Relaxed structures: TaVS5

Hydrostatic pressure was applied to TaVS5. The atoms and the lattice relaxed at each pressure.

TaVS5 (Pmm2), at 3 GPa, spin-polarized, relaxed in LDA (VASP):
{"group": "Pmm2", "cell": {"a": 4.528, "b": 8.052, "c": 7.41}, "sites": [["S", "1a", 0, 0, 0.0833], ["S", "1b", 0, 0.5, 0.8853], ["S", "1c", 0.5, 0, 0.377], ["S", "1d", 0.5, 0.5, 0.5652], ["S", "2g", 0, 0.2015, 0.6953], ["S", "2g", 0, 0.2937, 0.3258], ["S", "2h", 0.5, 0.2696, 0.0252], ["Ta", "1a", 0, 0, 0.4493], ["Ta", "1b", 0, 0.5, 0.568], ["V", "2g", 0, 0.2593, 0.0268]]}

TaVS5 (Pmm2), at 6 GPa, spin-polarized, relaxed in LDA (VASP):
{"group": "Pmm2", "cell": {"a": 4.491, "b": 7.981, "c": 7.355}, "sites": [["S", "1a", 0, 0, 0.0821], ["S", "1b", 0, 0.5, 0.8852], ["S", "1c", 0.5, 0, 0.3679], ["S", "1d", 0.5, 0.5, 0.567], ["S", "2g", 0, 0.2004, 0.6969], ["S", "2g", 0, 0.2941, 0.3261], ["S", "2h", 0.5, 0.2706, 0.0271], ["Ta", "1a", 0, 0, 0.4504], ["Ta", "1b", 0, 0.5, 0.5679], ["V", "2g", 0, 0.2598, 0.0268]]}

TaVS5 (Pmm2), at 9 GPa, spin-polarized, relaxed in LDA (VASP):
{"group": "Pmm2", "cell": {"a": 4.458, "b": 7.92, "c": 7.301}, "sites": [["S", "1a", 0, 0, 0.0812], ["S", "1b", 0, 0.5, 0.8853], ["S", "1c", 0.5, 0, 0.3606], ["S", "1d", 0.5, 0.5, 0.5698], ["S", "2g", 0, 0.1994, 0.6982], ["S", "2g", 0, 0.2946, 0.3262], ["S", "2h", 0.5, 0.2714, 0.0284], ["Ta", "1a", 0, 0, 0.4507], ["Ta", "1b", 0, 0.5, 0.5677], ["V", "2g", 0, 0.2601, 0.0265]]}

TaVS5 (Pmm2), at 9 GPa, spin-polarized, relaxed in PBE (SIESTA) (doubtful):
{"group": "Pmm2", "cell": {"a": 4.57, "b": 8.249, "c": 7.315}, "sites": [["S", "1a", 0, 0, 0.1054], ["S", "1b", 0, 0.5, 0.8963], ["S", "1c", 0.5, 0, 0.4331], ["S", "1d", 0.5, 0.5, 0.5699], ["S", "2g", 0, 0.2043, 0.6912], ["S", "2g", 0, 0.2949, 0.3212], ["S", "2h", 0.5, 0.255, 0.0086], ["Ta", "1a", 0, 0, 0.4425], ["Ta", "1b", 0, 0.5, 0.567], ["V", "2g", 0, 0.2516, 0.0089]]}
